Relaxed structures: TaC

Superlattices of TaC and NbC were built with (001) interfaces. Each has n planes of Ta and then n of Nb, and n was varied. Each stands free: its atoms and lattice relaxed, so the two kinds of layer share one in-plane lattice. The two pure crystals are given unstrained, in the same structure.

TaNbC2 (P4/mmm), 1 + 1 superlattice, relaxed in PBEsol:
{"group": "P4/mmm", "cell": {"a": 3.143, "c": 4.444}, "sites": [["C", "1b", 0, 0, 0.5], ["C", "1c", 0.5, 0.5, 0], ["Nb", "1a", 0, 0, 0], ["Ta", "1d", 0.5, 0.5, 0.5]]}

TaNbC2 (P4/mmm), 1 + 1 superlattice, relaxed in r2SCAN:
{"group": "P4/mmm", "cell": {"a": 3.162, "c": 4.47}, "sites": [["C", "1b", 0, 0, 0.5], ["C", "1c", 0.5, 0.5, 0], ["Nb", "1a", 0, 0, 0], ["Ta", "1d", 0.5, 0.5, 0.5]]}

TaNbC2 (P4/nmm), 2 + 2 superlattice, relaxed in r2SCAN:
{"group": "P4/nmm", "origin": 2, "cell": {"a": 3.161, "c": 8.949}, "sites": [["C", "2c", 0.25, 0.25, 0.3764], ["C", "2c", 0.25, 0.25, 0.8735], ["Nb", "2c", 0.25, 0.25, 0.1235], ["Ta", "2c", 0.25, 0.25, 0.6265]]}
